Relaxed structures: La2Rh4ZnGe3

In La2Rh4ZnGe3, one Ge atom in 9 (4-fold site) was replaced by Si, As or Sn. All runs used one cell of 30 atoms, in which the atoms and the lattice relaxed.

La2Rh4ZnGe3 (C222), relaxed in r2SCAN:
{"group": "C222", "cell": {"a": 6.007, "b": 6.009, "c": 10.26}, "sites": [["Ge", "2d", 0, 0, 0.5], ["Ge", "4k", 0.25, 0.25, 0.1265], ["La", "4k", 0.25, 0.25, 0.746], ["Rh", "2a", 0, 0, 0], ["Rh", "2b", 0, 0.5, 0], ["Rh", "4k", 0.25, 0.25, 0.3681], ["Zn", "2c", 0, 0.5, 0.5]]}

La2Rh4ZnGe3 (C222), relaxed in PBEsol:
{"group": "C222", "cell": {"a": 5.944, "b": 5.944, "c": 10.245}, "sites": [["Ge", "2d", 0, 0, 0.5], ["Ge", "4k", 0.25, 0.25, 0.1271], ["La", "4k", 0.25, 0.25, 0.7459], ["Rh", "2a", 0, 0, 0], ["Rh", "2b", 0, 0.5, 0], ["Rh", "4k", 0.25, 0.25, 0.3669], ["Zn", "2c", 0, 0.5, 0.5]]}

La2Rh4ZnGe3 (C222), relaxed in HSE06:
{"group": "C222", "cell": {"a": 5.991, "b": 5.998, "c": 10.234}, "sites": [["Ge", "2d", 0, 0, 0.5], ["Ge", "4k", 0.25, 0.25, 0.1257], ["La", "4k", 0.25, 0.25, 0.7467], ["Rh", "2a", 0, 0, 0], ["Rh", "2b", 0, 0.5, 0], ["Rh", "4k", 0.25, 0.25, 0.367], ["Zn", "2c", 0, 0.5, 0.5]]}

Si substituting for Ge (4-fold site) in La2Rh4ZnGe3 (C222), 1 in 9, relaxed in r2SCAN:
{"group": "C222", "cell": {"a": 6.0, "b": 18.002, "c": 10.243}, "sites": [["Ge", "4h", 0, 0.3363, 0.5], ["Ge", "4k", 0.25, 0.25, 0.8714], ["Ge", "8l", 0.249, 0.0837, 0.1265], ["La", "4k", 0.25, 0.25, 0.2566], ["La", "8l", 0.248, 0.4164, 0.7473], ["Rh", "2a", 0, 0, 0], ["Rh", "2b", 0, 0.5, 0], ["Rh", "4g", 0, 0.1671, 0], ["Rh", "4g", 0, 0.3329, 0], ["Rh", "4k", 0.25, 0.25, 0.6284], ["Rh", "8l", 0.2374, 0.0791, 0.3705], ["Si", "2d", 0, 0, 0.5], ["Zn", "2c", 0, 0.5, 0.5], ["Zn", "4h", 0, 0.1659, 0.5]]}

Si substituting for Ge (4-fold site) in La2Rh4ZnGe3 (C222), 1 in 9, relaxed in PBEsol:
{"group": "C222", "cell": {"a": 5.94, "b": 17.826, "c": 10.211}, "sites": [["Ge", "4h", 0, 0.3359, 0.5], ["Ge", "4k", 0.25, 0.25, 0.8714], ["Ge", "8l", 0.2492, 0.0835, 0.1276], ["La", "4k", 0.25, 0.25, 0.2558], ["La", "8l", 0.2482, 0.4164, 0.7468], ["Rh", "2a", 0, 0, 0], ["Rh", "2b", 0, 0.5, 0], ["Rh", "4g", 0, 0.1669, 0], ["Rh", "4g", 0, 0.3331, 0], ["Rh", "4k", 0.25, 0.25, 0.6306], ["Rh", "8l", 0.238, 0.0795, 0.3697], ["Si", "2d", 0, 0, 0.5], ["Zn", "2c", 0, 0.5, 0.5], ["Zn", "4h", 0, 0.1664, 0.5]]}

Si substituting for Ge (4-fold site) in La2Rh4ZnGe3 (C222), 1 in 9, relaxed in HSE06:
{"group": "C222", "cell": {"a": 5.957, "b": 17.924, "c": 10.274}, "sites": [["Ge", "4h", 0, 0.3415, 0.5], ["Ge", "4k", 0.25, 0.25, 0.8646], ["Ge", "8l", 0.2481, 0.0859, 0.1221], ["La", "4k", 0.25, 0.25, 0.2626], ["La", "8l", 0.2435, 0.4155, 0.7524], ["Rh", "2a", 0, 0, 0], ["Rh", "2b", 0, 0.5, 0], ["Rh", "4g", 0, 0.1693, 0], ["Rh", "4g", 0, 0.3306, 0], ["Rh", "4k", 0.25, 0.25, 0.6193], ["Rh", "8l", 0.2313, 0.0747, 0.3634], ["Si", "2d", 0, 0, 0.5], ["Zn", "2c", 0, 0.5, 0.5], ["Zn", "4h", 0, 0.161, 0.5]]}

As substituting for Ge (4-fold site) in La2Rh4ZnGe3 (C222), 1 in 9, relaxed in r2SCAN:
{"group": "C222", "cell": {"a": 6.04, "b": 18.129, "c": 10.138}, "sites": [["As", "2d", 0, 0, 0.5], ["Ge", "4h", 0, 0.3317, 0.5], ["Ge", "4k", 0.25, 0.25, 0.8763], ["Ge", "8l", 0.2488, 0.4175, 0.1292], ["La", "4k", 0.25, 0.25, 0.2506], ["La", "8l", 0.2492, 0.0835, 0.7434], ["Rh", "2a", 0, 0, 0], ["Rh", "2b", 0, 0.5, 0], ["Rh", "4g", 0, 0.1655, 0], ["Rh", "4g", 0, 0.3344, 0], ["Rh", "4k", 0.25, 0.25, 0.6354], ["Rh", "8l", 0.2496, 0.4153, 0.3726], ["Zn", "2c", 0, 0.5, 0.5], ["Zn", "4h", 0, 0.1704, 0.5]]}

As substituting for Ge (4-fold site) in La2Rh4ZnGe3 (C222), 1 in 9, relaxed in PBEsol:
{"group": "C222", "cell": {"a": 5.974, "b": 17.938, "c": 10.125}, "sites": [["As", "2d", 0, 0, 0.5], ["Ge", "4h", 0, 0.3311, 0.5], ["Ge", "4k", 0.25, 0.25, 0.877], ["Ge", "8l", 0.2489, 0.4178, 0.1304], ["La", "4k", 0.25, 0.25, 0.2497], ["La", "8l", 0.2493, 0.0836, 0.7428], ["Rh", "2a", 0, 0, 0], ["Rh", "2b", 0, 0.5, 0], ["Rh", "4g", 0, 0.1651, 0], ["Rh", "4g", 0, 0.3348, 0], ["Rh", "4k", 0.25, 0.25, 0.6377], ["Rh", "8l", 0.2495, 0.0848, 0.3723], ["Zn", "2c", 0, 0.5, 0.5], ["Zn", "4h", 0, 0.1709, 0.5]]}

As substituting for Ge (4-fold site) in La2Rh4ZnGe3 (C222), 1 in 9, relaxed in HSE06:
{"group": "C222", "cell": {"a": 6.041, "b": 18.137, "c": 10.051}, "sites": [["As", "2d", 0, 0, 0.5], ["Ge", "4h", 0, 0.332, 0.5], ["Ge", "4k", 0.25, 0.25, 0.8764], ["Ge", "8l", 0.2487, 0.4176, 0.1287], ["La", "4k", 0.25, 0.25, 0.2502], ["La", "8l", 0.2487, 0.0833, 0.744], ["Rh", "2a", 0, 0, 0], ["Rh", "2b", 0, 0.5, 0], ["Rh", "4g", 0, 0.1656, 0], ["Rh", "4g", 0, 0.3343, 0], ["Rh", "4k", 0.25, 0.25, 0.6355], ["Rh", "8l", 0.2498, 0.4155, 0.3721], ["Zn", "2c", 0, 0.5, 0.5], ["Zn", "4h", 0, 0.1701, 0.5]]}

Sn substituting for Ge (4-fold site) in La2Rh4ZnGe3 (C222), 1 in 9, relaxed in r2SCAN:
{"group": "C222", "cell": {"a": 6.001, "b": 18.015, "c": 10.415}, "sites": [["Ge", "4h", 0, 0.3298, 0.5], ["Ge", "4k", 0.25, 0.25, 0.8751], ["Ge", "8l", 0.2495, 0.0834, 0.1247], ["La", "4k", 0.25, 0.25, 0.2525], ["La", "8l", 0.2486, 0.4156, 0.7503], ["Rh", "2a", 0, 0, 0], ["Rh", "2b", 0, 0.5, 0], ["Rh", "4g", 0, 0.167, 0], ["Rh", "4g", 0, 0.3333, 0], ["Rh", "4k", 0.25, 0.25, 0.6349], ["Rh", "8l", 0.2327, 0.4117, 0.3622], ["Sn", "2d", 0, 0, 0.5], ["Zn", "2c", 0, 0.5, 0.5], ["Zn", "4h", 0, 0.166, 0.5]]}

Sn substituting for Ge (4-fold site) in La2Rh4ZnGe3 (C222), 1 in 9, relaxed in PBEsol:
{"group": "C222", "cell": {"a": 5.936, "b": 17.818, "c": 10.399}, "sites": [["Ge", "4h", 0, 0.33, 0.5], ["Ge", "4k", 0.25, 0.25, 0.8741], ["Ge", "8l", 0.2495, 0.0835, 0.1252], ["La", "4k", 0.25, 0.25, 0.2528], ["La", "8l", 0.2492, 0.4157, 0.7503], ["Rh", "2a", 0, 0, 0], ["Rh", "2b", 0, 0.5, 0], ["Rh", "4g", 0, 0.1671, 0], ["Rh", "4g", 0, 0.3331, 0], ["Rh", "4k", 0.25, 0.25, 0.636], ["Rh", "8l", 0.2325, 0.4118, 0.3608], ["Sn", "2d", 0, 0, 0.5], ["Zn", "2c", 0, 0.5, 0.5], ["Zn", "4h", 0, 0.1659, 0.5]]}

Sn substituting for Ge (4-fold site) in La2Rh4ZnGe3 (C222), 1 in 9, relaxed in HSE06:
{"group": "C222", "cell": {"a": 5.981, "b": 17.962, "c": 10.405}, "sites": [["Ge", "4h", 0, 0.3286, 0.5], ["Ge", "4k", 0.25, 0.25, 0.8777], ["Ge", "8l", 0.2498, 0.0829, 0.125], ["La", "4k", 0.25, 0.25, 0.2498], ["La", "8l", 0.2499, 0.0844, 0.7506], ["Rh", "2a", 0, 0, 0], ["Rh", "2b", 0, 0.5, 0], ["Rh", "4g", 0, 0.1664, 0], ["Rh", "4g", 0, 0.3338, 0], ["Rh", "4k", 0.25, 0.25, 0.6383], ["Rh", "8l", 0.2307, 0.4109, 0.3623], ["Sn", "2d", 0, 0, 0.5], ["Zn", "2c", 0, 0.5, 0.5], ["Zn", "4h", 0, 0.1668, 0.5]]}
